Relaxed structures: Sc2Te3

Films of Sc2Te3 with (001) faces were cut to different thicknesses. Each has the bulk's composition, and bare surfaces. The in-plane lattice was held at the bulk's, and all atoms relaxed.

The (001) surface of Sc2Te3 (Fddd), 6.1 Å film, relaxed in HSE06:
10
Lattice="7.1776 0.0076 0 -2.3797 6.7716 0 0 0 17.0889" pbc="T T F"
Te 4.928 1.6 6.445
Te -0.13 5.18 6.445
Sc 0 0 6.81
Sc 3.589 0.004 8.544
Te 1.291 1.825 8.544
Sc -1.19 3.386 8.544
Te 3.506 4.955 8.544
Sc 0 0 10.279
Te 4.928 1.6 10.644
Te -0.13 5.18 10.644

The (001) surface of Sc2Te3 (Fddd), 6.1 Å film, relaxed in PBEsol:
10
Lattice="7.0482 0 0 -2.3439 6.6471 0 0 0 17.0889" pbc="T T F"
Te 4.814 1.581 6.446
Te -0.109 5.066 6.446
Sc 0 0 6.82
Sc 3.524 0 8.544
Te 1.287 1.819 8.544
Sc -1.172 3.324 8.544
Te 3.417 4.828 8.544
Sc 0 0 10.269
Te 4.814 1.581 10.643
Te -0.109 5.066 10.643

The (001) surface of Sc2Te3 (Fddd), 6.1 Å film, relaxed in r2SCAN:
10
Lattice="7.195 0.0076 0 -2.3855 6.788 0 0 0 17.0889" pbc="T T F"
Te 4.939 1.604 6.439
Te -0.13 5.192 6.439
Sc 0 0 6.798
Sc 3.597 0.004 8.544
Te 1.288 1.82 8.544
Sc -1.193 3.394 8.544
Te 3.521 4.975 8.544
Sc 0 0 10.291
Te 4.939 1.604 10.65
Te -0.13 5.192 10.65

The (001) surface of Sc2Te3 (Fddd), 12.2 Å film, relaxed in HSE06:
20
Lattice="7.1776 0.0076 0 -2.3797 6.7716 0 0 0 23.1645" pbc="T T F"
Te 4.94 1.585 6.336
Te -0.142 5.194 6.336
Sc 0 0 6.884
Sc 3.589 0.004 8.355
Sc -1.19 3.386 8.377
Te 1.267 1.762 8.608
Te 3.531 5.017 8.608
Te 4.813 1.697 10.479
Te -0.015 5.082 10.479
Sc 0 0 10.656
Sc -1.19 3.386 12.508
Te 1.174 1.696 12.686
Te 3.623 5.083 12.686
Te 4.721 1.631 14.556
Te 0.077 5.148 14.556
Sc 0 0 14.788
Sc 2.399 3.39 14.809
Sc -1.19 3.386 16.28
Te 1.048 1.808 16.828
Te 3.75 4.971 16.828

The (001) surface of Sc2Te3 (Fddd), 12.2 Å film, relaxed in PBEsol:
20
Lattice="7.0482 0 0 -2.3439 6.6471 0 0 0 23.1645" pbc="T T F"
Te 4.831 1.573 6.389
Te -0.127 5.074 6.389
Sc 0 0 6.936
Sc 3.524 0 8.402
Sc -1.172 3.324 8.438
Te 1.261 1.765 8.647
Te 3.444 4.882 8.647
Te 4.675 1.657 10.53
Te 0.03 4.99 10.53
Sc 0 0 10.667
Sc -1.172 3.324 12.498
Te 1.202 1.666 12.635
Te 3.503 4.981 12.635
Te 4.615 1.558 14.518
Te 0.089 5.089 14.518
Sc 0 0 14.727
Sc 2.352 3.324 14.762
Sc -1.172 3.324 16.229
Te 1.045 1.75 16.775
Te 3.659 4.897 16.775

The (001) surface of Sc2Te3 (Fddd), 12.2 Å film, relaxed in r2SCAN:
20
Lattice="7.195 0.0076 0 -2.3855 6.788 0 0 0 23.1645" pbc="T T F"
Te 4.95 1.591 6.325
Te -0.14 5.205 6.325
Sc 0 0 6.86
Sc 3.597 0.004 8.347
Sc -1.193 3.394 8.368
Te 1.265 1.762 8.591
Te 3.545 5.034 8.591
Te 4.822 1.702 10.481
Te -0.012 5.094 10.481
Sc 0 0 10.66
Sc -1.193 3.394 12.505
Te 1.18 1.7 12.684
Te 3.629 5.096 12.684
Te 4.738 1.64 14.573
Te 0.072 5.156 14.573
Sc 0 0 14.797
Sc 2.405 3.398 14.817
Sc -1.193 3.394 16.304
Te 1.052 1.811 16.84
Te 3.757 4.985 16.84

The (001) surface of Sc2Te3 (Fddd), 18.2 Å film, relaxed in HSE06:
30
Lattice="7.1776 0.0076 0 -2.3797 6.7716 0 0 0 29.24" pbc="T T F"
Te 4.936 1.585 6.281
Te -0.138 5.194 6.281
Sc 0 0 6.805
Sc 3.589 0.004 8.313
Sc -1.19 3.386 8.326
Te 1.27 1.768 8.53
Te 3.528 5.011 8.53
Te 4.823 1.703 10.43
Te -0.025 5.077 10.43
Sc 0 0 10.541
Sc -1.19 3.386 12.546
Te 1.19 1.69 12.582
Te 3.608 5.089 12.582
Sc 0 0 14.614
Te 4.798 1.712 14.62
Sc 2.399 3.39 14.626
Te 0 5.067 14.62
Te 1.201 1.706 16.658
Sc -1.19 3.386 16.694
Te 3.597 5.074 16.658
Sc 2.399 3.39 18.699
Te 4.78 1.733 18.81
Te 0.017 5.046 18.81
Te 1.154 1.604 20.71
Te 3.644 5.175 20.71
Sc 3.589 0.004 20.927
Sc -1.19 3.386 20.914
Sc 2.399 3.39 22.435
Te 4.632 1.8 22.959
Te 0.166 4.979 22.959

The (001) surface of Sc2Te3 (Fddd), 18.2 Å film, relaxed in PBEsol:
30
Lattice="7.0482 0 0 -2.3439 6.6471 0 0 0 29.24" pbc="T T F"
Te 4.829 1.571 6.378
Te -0.125 5.076 6.378
Sc 0 0 6.907
Sc 3.524 0 8.404
Sc -1.172 3.324 8.431
Te 1.264 1.77 8.62
Te 3.441 4.877 8.62
Te 4.687 1.664 10.525
Te 0.018 4.983 10.525
Sc 0 0 10.604
Te 1.216 1.666 12.579
Sc -1.172 3.324 12.577
Te 3.488 4.981 12.579
Sc 0 0 14.594
Te 4.682 1.635 14.62
Sc 2.352 3.324 14.646
Te 0.023 5.012 14.62
Te 1.185 1.623 16.661
Sc -1.172 3.324 16.663
Te 3.519 5.025 16.661
Sc 2.352 3.324 18.636
Te 4.707 1.65 18.715
Te -0.002 4.997 18.715
Te 1.103 1.543 20.62
Te 3.601 5.104 20.62
Sc 3.524 0 20.836
Sc -1.172 3.324 20.809
Sc 2.352 3.324 22.333
Te 4.572 1.753 22.862
Te 0.133 4.894 22.862

The (001) surface of Sc2Te3 (Fddd), 18.2 Å film, relaxed in r2SCAN:
30
Lattice="7.195 0.0076 0 -2.3855 6.788 0 0 0 29.24" pbc="T T F"
Te 4.947 1.59 6.259
Te -0.138 5.206 6.259
Sc 0 0 6.774
Sc 3.597 0.004 8.294
Sc -1.193 3.394 8.307
Te 1.267 1.767 8.506
Te 3.542 5.029 8.506
Te 4.832 1.707 10.421
Te -0.022 5.089 10.421
Sc 0 0 10.536
Sc -1.193 3.394 12.532
Te 1.194 1.693 12.574
Te 3.615 5.102 12.574
Sc 0 0 14.616
Te 4.812 1.719 14.62
Sc 2.405 3.398 14.624
Te -0.002 5.076 14.62
Te 1.205 1.709 16.666
Sc -1.193 3.394 16.708
Te 3.605 5.087 16.666
Sc 2.405 3.398 18.704
Te 4.793 1.734 18.819
Te 0.016 5.062 18.819
Te 1.16 1.615 20.734
Te 3.65 5.18 20.734
Sc 3.597 0.004 20.946
Sc -1.193 3.394 20.933
Sc 2.405 3.398 22.466
Te 4.645 1.804 22.981
Te 0.165 4.991 22.981
